Relaxed structures: PbRuO4

In PbRuO4, every O atom was replaced by S or Se. Each began in the structure of PbRuO4, and the atoms and the lattice relaxed within its symmetry.

PbRuS4 (Cmmm), spin-polarized, unstable to distortion according to a learned potential, relaxed in PBE (Quantum ESPRESSO):
{"group": "Cmmm", "cell": {"a": 8.369, "b": 8.383, "c": 3.882}, "sites": [["Pb", "2a", 0, 0, 0], ["Ru", "2c", 0, 0.5, 0.5], ["S", "4h", 0.2188, 0, 0.5], ["S", "4i", 0, 0.3348, 0]]}

PbRuSe4 (Cmmm), spin-polarized, unstable to distortion according to a learned potential, relaxed in PBE (Quantum ESPRESSO):
{"group": "Cmmm", "cell": {"a": 8.878, "b": 8.959, "c": 4.061}, "sites": [["Pb", "2a", 0, 0, 0], ["Ru", "2c", 0, 0.5, 0.5], ["Se", "4g", 0.165, 0.5, 0], ["Se", "4j", 0, 0.2241, 0.5]]}
